Cd4ZnO5 (R-3m)

Cd4ZnO5 was modelled from Mg4ZnO5 (R-3m; itself made from MgO by substitution) by replacing Mg by Cd.

PBEsol: plane-wave DFT (VASP), gave the structure
SevenNet-l3i5: machine-learned potential, relaxed for itself

Computing times, on virtual CPUs of a shared server
Method | k-points | One run
PBEsol (VASP) | 10×10×10 | 2.5 min on 6 CPUs
SevenNet-l3i5 | n/a | 1.1 s on 1 CPU
One run is the wall time to compute the 10-atom cell from scratch, at fixed geometry with those k-points, plus any analysis of its bands, orbitals and charges, which differs between methods.

The density of states is a broadened average over interpolated bands, and can be 20% or more from the value at the Fermi level itself. The orbitals' densities at the program's own Fermi level add up to more than the PBEsol density of states. Two such values in three are over 10% too low, and some by half.

data_Cd4ZnO5
_symmetry_space_group_name_H-M 'R-3m'
_symmetry_Int_Tables_number 166
_cell_length_a 3.26
_cell_length_b 3.26
_cell_length_c 40.271
_cell_angle_alpha 90
_cell_angle_beta 90
_cell_angle_gamma 120
loop_
_atom_site_label
_atom_site_fract_x
_atom_site_fract_y
_atom_site_fract_z
O1 0 0 0
O2 0 0 0.4024
O3 0 0 0.1947
Cd1 0 0 0.2988
Cd2 0 0 0.1035
Zn1 0 0 0.5

Method | Formation energy (eV/atom) | Volume per atom (Å³) | Bulk modulus (GPa) | Density of states at E_F (states/eV per atom)
PBEsol | −1.115 | 12.35 | n/a | 0.03
SevenNet-l3i5 | −1.051 | 12.97 | 134 | n/a

It has no band gap in PBEsol, and the states at the Fermi level are mainly O p.

At 0 K, SevenNet-l3i5 finds no imaginary vibration in a supercell of 40 atoms.